Orthorhombic YCoFeSiGe from first principles

This crystal was modelled from YCoRuGe2 (I-4m2) by replacing Ru by Fe, then making a 2 + 2 superlattice of Ge and Si (100) planes.

VASP relaxed the cell in r2SCAN, with PBE PAW potentials (Si, Fe, Co, Ge_d, Y_sv), a 500 eV cutoff, Gaussian smearing of 0.1 eV. That geometry also served for r2SCAN-L (VASP). A copy was also relaxed with PBEsol (GPAW) and the machine-learned potential PET-OMat-S.

Computing times, on virtual CPUs of a shared Intel Xeon server
Method | k-points | One run
r2SCAN (VASP) | 8×4×3 | not given
PBEsol (GPAW) | 8×4×3 | 5.6 min on 8 CPUs
r2SCAN-L (VASP) | 8×4×3 | not given
PET-OMat-S | n/a | under 1 s on 1 CPU
One run is the wall time to compute the 20-atom cell from scratch, at fixed geometry with those k-points, plus any analysis of its bands, orbitals and charges, which differs between methods.

The properties listed below are for a state with no moment on Co or Fe. r2SCAN-L is an orbital-free form of r2SCAN, which takes the density's Laplacian in place of the kinetic energy density. The density of states is a broadened average over interpolated bands, and can be 20% or more from the value at the Fermi level itself.

data_YCoFeSiGe
_symmetry_space_group_name_H-M 'Pmn21'
_symmetry_Int_Tables_number 31
_cell_length_a 3.943
_cell_length_b 7.898
_cell_length_c 9.699
_cell_angle_alpha 90
_cell_angle_beta 90
_cell_angle_gamma 90
loop_
_atom_site_label
_atom_site_fract_x
_atom_site_fract_y
_atom_site_fract_z
Co1 0 0.3789 0.7536
Co2 0 0.8702 0.7458
Si1 0 0.6225 0.3669
Ge1 0 0.1268 0.3672
Si2 0 0.6224 0.633
Ge2 0 0.1268 0.6328
Y1 0 0.6208 0.0002
Y2 0 0.1298 0.9998
Fe1 0 0.3786 0.2465
Fe2 0 0.8706 0.2541

Method | Formation energy (eV/atom) | Volume per atom (Å³) | Bulk modulus (GPa) | Density of states within 0.4 eV of E_F (states/eV per atom)
r2SCAN | −0.566 | 15.10 | n/a | 0.53
PBEsol | −0.732 | 14.92 | n/a | 0.66
PET-OMat-S | −0.658 | 15.38 | 134 | n/a
r2SCAN-L | n/a | n/a | n/a | 0.58

It has no band gap in r2SCAN, and the states at the Fermi level are mainly Fe d and Co d.

At 0 K, PET-OMat-S finds no imaginary vibration in a supercell of 40 atoms.